Computed properties of Rh2B3 (P63/mmc)

Rh2B3 was built from Ru2B3 (P63/mmc) by replacing Ru by Rh.

How was it computed?
Our DFT code relaxed the cell in r2SCAN, with our DFT code's soft PAW datasets, plane waves to 500 eV, Gaussian smearing of 0.1 eV. A copy was also relaxed with the hybrid HSE06 (our DFT code), PBEsol (our DFT code) and the machine-learned potential PET-OMat-S.

Computing times, on virtual CPUs of a shared AMD EPYC server
Method | k-points | One run
r2SCAN (our DFT code) | 12×12×2 | 21 s on 1 CPU
PBEsol (our DFT code) | 12×12×2 | 16 s on 1 CPU
SCAN+rVV10 (VASP) | 12×12×2 | not given
SCAN (VASP) | 12×12×2 | not given
HSE06 (our DFT code) | 11×11×2 | 53 s on 2 CPUs
PET-OMat-S | n/a | under 1 s on 1 CPU
PBEsol+DMFT (w2dynamics) | 20×20×4 | not given
One run is the wall time to compute the 10-atom cell from scratch, at fixed geometry with those k-points, plus any analysis of its bands, orbitals and charges, which differs between methods. DMFT's k-points and times are for primitive cells, which can have fewer atoms, and one run covers its bands and all the iterations of its loop.

HSE06 tends to make a metal's bands too wide and its moments too large, so a GGA is often nearer to measurement. The density of states is a broadened average over interpolated bands, and can be 20% or more from the value at the Fermi level itself.

Where are the atoms?
The crystal is hexagonal (P63/mmc). Its primitive cell in fractional coordinates:
a, b, c = 3.026, 3.026, 12.292 Å; α, β, γ = 90°, 90°, 120°
B 0.3333 0.6667 0.25
B 0.6667 0.3333 0.75
B 0.3333 0.6667 0.034
B 0.6667 0.3333 0.966
B 0.6667 0.3333 0.534
B 0.3333 0.6667 0.466
Rh 0.3333 0.6667 0.6401
Rh 0.6667 0.3333 0.3599
Rh 0.6667 0.3333 0.1401
Rh 0.3333 0.6667 0.8599

What does the calculation predict?
Formation energy (eV/atom): r2SCAN gives −0.151, HSE06 gives −0.221, PBEsol gives −0.181, PET-OMat-S gives −0.163
Volume per atom (Å³): r2SCAN gives 9.75, HSE06 gives 9.60, PBEsol gives 9.59, PET-OMat-S gives 9.73
Bulk modulus (GPa): HSE06 gives 281, PBEsol gives 276, PET-OMat-S gives 253
Density of states at E_F (states/eV per atom): r2SCAN gives 0.41, HSE06 gives 0.30, PBEsol gives 0.45
Shear modulus (GPa): PBEsol gives 88, PET-OMat-S gives 77
Debye temperature from elasticity (K): PBEsol gives 515, PET-OMat-S gives 484

It has no band gap in r2SCAN, and the states at the Fermi level are mainly Rh d and B p. It has none in HSE06 either. Dynamical mean-field theory (PBEsol+DMFT in w2dynamics; U = 4.5 eV and J = 0.67 eV on Rh d) describes the paramagnet at 600 K. Such results depend on U and J. The paramagnet is a Fermi liquid. It has a mass enhancement of 1.1 and no large unscreened d moment.

What is known of its stability?
At 0 K, PBEsol in the program Quantum ESPRESSO finds no imaginary vibration at the zone centre.